Relaxed structures: Li2O

Films of Li2O with (111) faces were cut to different thicknesses. Each has the bulk's composition, and bare surfaces. The in-plane lattice was held at the bulk's, and all atoms relaxed.

The (111) surface of Li2O (Fm-3m), 8.0 Å film, relaxed in PBE (VASP):
9
Lattice="3.2714 0 0 -1.6357 2.8331 0 0 0 19.6778" pbc="T T F"
Li 0 0 6.528
O 0 1.889 7.151
Li 1.636 0.944 7.827
Li 0 1.889 9.17
O 1.636 0.944 9.839
Li 0 0 10.508
Li 1.636 0.944 11.851
O 0 0 12.527
Li 0 1.889 13.15
